Relaxed structures: C2H6Zn

In C2H6Zn, every Zn atom was replaced by Mg or Hg. Each began in the structure of C2H6Zn, and the atoms and the lattice relaxed within its symmetry.

C2H6Zn (P21/c), relaxed in HSE06+D3 (VASP):
{"group": "P2_1/c", "cell": {"a": 7.187, "b": 7.339, "c": 7.897, "beta": 120.72}, "sites": [["C", "4e", 0.0603, 0.0807, 0.8109], ["C", "4e", 0.4434, 0.7043, 0.1579], ["H", "4e", 0.0759, 0.2054, 0.893], ["H", "4e", 0.0979, 0.1145, 0.6968], ["H", "4e", 0.108, 0.5345, 0.7625], ["H", "4e", 0.3485, 0.5893, 0.1613], ["H", "4e", 0.4502, 0.1528, 0.3922], ["H", "4e", 0.4558, 0.2437, 0.6924], ["Zn", "4e", 0.2513, 0.6084, 0.4839]]}

C2H6Zn (P21/c), relaxed in r2SCAN+D3(BJ) (our DFT code):
{"group": "P2_1/c", "cell": {"a": 6.877, "b": 7.171, "c": 7.8, "beta": 120.12}, "sites": [["C", "4e", 0.0543, 0.0984, 0.8099], ["C", "4e", 0.4423, 0.7132, 0.1589], ["H", "4e", 0.0687, 0.2274, 0.8899], ["H", "4e", 0.096, 0.1309, 0.6951], ["H", "4e", 0.1208, 0.5519, 0.7645], ["H", "4e", 0.3371, 0.6024, 0.1655], ["H", "4e", 0.4492, 0.2335, 0.6915], ["H", "4e", 0.4516, 0.1513, 0.3932], ["Zn", "4e", 0.2504, 0.5938, 0.4842]]}

C2H6Hg (P21/c), relaxed in HSE06+D3 (VASP):
{"group": "P2_1/c", "cell": {"a": 7.431, "b": 7.902, "c": 7.822, "beta": 118.54}, "sites": [["C", "4e", 0.0573, 0.0527, 0.7934], ["C", "4e", 0.4921, 0.6905, 0.147], ["H", "4e", 0.0725, 0.1672, 0.8774], ["H", "4e", 0.0806, 0.0858, 0.6698], ["H", "4e", 0.097, 0.502, 0.7611], ["H", "4e", 0.4083, 0.158, 0.4146], ["H", "4e", 0.4136, 0.2387, 0.206], ["H", "4e", 0.4143, 0.5756, 0.1538], ["Hg", "4e", 0.2745, 0.6281, 0.4714]]}

C2H6Hg (P21/c), held on the lattice of C2H6Zn, relaxed in HSE06+D3 (VASP):
{"group": "P2_1/c", "cell": {"a": 7.194, "b": 7.398, "c": 7.844, "beta": 120.99}, "sites": [["C", "4e", 0.0527, 0.0764, 0.7895], ["C", "4e", 0.4978, 0.6813, 0.1564], ["H", "4e", 0.0657, 0.1001, 0.6588], ["H", "4e", 0.0824, 0.203, 0.8704], ["H", "4e", 0.1105, 0.5292, 0.7586], ["H", "4e", 0.3966, 0.2328, 0.1937], ["H", "4e", 0.4028, 0.1373, 0.4035], ["H", "4e", 0.4075, 0.5652, 0.1615], ["Hg", "4e", 0.2776, 0.6195, 0.474]]}

C2H6Hg (P21/c), held on the lattice of C2H6Zn, relaxed in rVV10 (our DFT code):
{"group": "P2_1/c", "cell": {"a": 7.006, "b": 7.368, "c": 7.695, "beta": 119.63}, "sites": [["C", "4e", 0.05, 0.08, 0.7879], ["C", "4e", 0.4956, 0.1778, 0.3425], ["H", "4e", 0.0644, 0.1026, 0.6537], ["H", "4e", 0.081, 0.208, 0.8702], ["H", "4e", 0.1159, 0.5317, 0.7566], ["H", "4e", 0.3898, 0.2302, 0.1914], ["H", "4e", 0.3939, 0.1344, 0.4063], ["H", "4e", 0.4108, 0.5609, 0.1632], ["Hg", "4e", 0.2804, 0.619, 0.474]]}

C2H6Hg (P21/c), held on the lattice of C2H6Zn, relaxed in r2SCAN+D3(BJ) (our DFT code):
{"group": "P2_1/c", "cell": {"a": 6.909, "b": 7.257, "c": 7.646, "beta": 119.61}, "sites": [["C", "4e", 0.0503, 0.088, 0.7892], ["C", "4e", 0.4945, 0.681, 0.1569], ["H", "4e", 0.0693, 0.1128, 0.6578], ["H", "4e", 0.0767, 0.2171, 0.8705], ["H", "4e", 0.1183, 0.5392, 0.7611], ["H", "4e", 0.3966, 0.5645, 0.1597], ["H", "4e", 0.3996, 0.231, 0.1907], ["H", "4e", 0.4015, 0.1349, 0.4043], ["Hg", "4e", 0.2772, 0.6121, 0.4753]]}
